CoRh2Ni (I-4m2)

CoRh2Ni was modelled from RuRh2Pt (I-4m2) by replacing Ru by Co, then replacing Pt by Ni.

Method
r2SCAN: meta-GGA DFT (our DFT code), gave the structure
PBEsol: plane-wave DFT (our DFT code), relaxed for itself
SevenNet-l3i5: machine-learned potential, relaxed for itself
rMS-RPBEl: meta-GGA DFT (VASP), at the r2SCAN geometry

Computing times, on virtual CPUs of a shared AMD EPYC server
Method | k-points | One run
r2SCAN (our DFT code) | 13×13×13 | 3.9 min on 1 CPU
PBEsol (our DFT code) | 13×13×13 | 1.9 min on 1 CPU
rMS-RPBEl (VASP) | 13×13×13 | not given
RPA@PBEsol (VASP) | n/a | not given
SevenNet-l3i5 | n/a | under 1 s on 1 CPU
PBEsol+DMFT (w2dynamics) | 16×16×16 | not given
One run is the wall time to compute the 4-atom cell from scratch, at fixed geometry with those k-points, plus any analysis of its bands, orbitals and charges, which differs between methods. The RPA's time for a cell covers about twenty starts of its program, on the primitive cell and several k-meshes, which count as one run. DMFT's k-points and times are for primitive cells, which can have fewer atoms, and one run covers its bands and all the iterations of its loop.

r2SCAN tends to overstate a metal's moments. rMS-RPBEl is a regularised meta-GGA “made simple”, meant for molecules on metals. The density of states is a broadened average over interpolated bands, and can be 20% or more from the value at the Fermi level itself. Bulk CoRh2Ni was computed with parallel spins. At its relaxed geometry under PBEsol, one antiparallel start ends within 15 meV per magnetic atom, so the true order is left open. That test may not hold for r2SCAN, which finds much larger moments.

Structure
The crystal is tetragonal, I-4m2 (No. 119), with a = 3.668 Å, c = 7.504 Å. Its sites are Co 2a (0, 0, 0); Rh 2b (0, 0, 1/2), 2d (1/2, 0, 1/4); Ni 2c (0, 1/2, 1/4).

Stability
At 0 K, r2SCAN finds no imaginary vibration at the zone centre. The RPA's numerical error is about 5 meV per atom in a crystal with a clear gap and 15 in one without (40 in a magnetic metal), or at times three times that, so it doesn't resolve smaller differences. Its formation energies count from magnetic elements whose own energies can be 0.1 to 0.2 eV per atom off. In RPA@PBEsol (VASP), at the r2SCAN geometry and so with some strain energy, this crystal's formation energy from the elements is 0.045 eV/atom.

Properties
Formation energy (eV/atom): r2SCAN gives 0.017, PBEsol gives 0.061, SevenNet-l3i5 gives 0.065
Spin moment per atom (μB): r2SCAN gives 1.22, PBEsol gives 0.54, rMS-RPBEl gives 0.85
Volume per atom (Å³): r2SCAN gives 12.62, PBEsol gives 12.04, SevenNet-l3i5 gives 12.70
Bulk modulus (GPa): PBEsol gives 241, SevenNet-l3i5 gives 259
Density of states at E_F (states/eV per atom): r2SCAN gives 0.90, PBEsol gives 1.68, rMS-RPBEl gives 1.41
Shear modulus (GPa): PBEsol gives 123, SevenNet-l3i5 gives 70

It has no band gap in r2SCAN, and the states at the Fermi level are mainly Rh d, Co d and Ni d. Dynamical mean-field theory (PBEsol+DMFT in w2dynamics; U = 7.3 eV and J = 0.88 eV on Co d; U = 8.5 eV and J = 0.93 eV on Ni d; U = 4.5 eV and J = 0.67 eV on Rh d) describes the paramagnet at 600 K. Such results depend on U and J. The paramagnet is a metal whose quasiparticles are damped, so its mass enhancement is rough. It has a mass enhancement of 2.0 and unscreened d moments of up to 1.0 μB.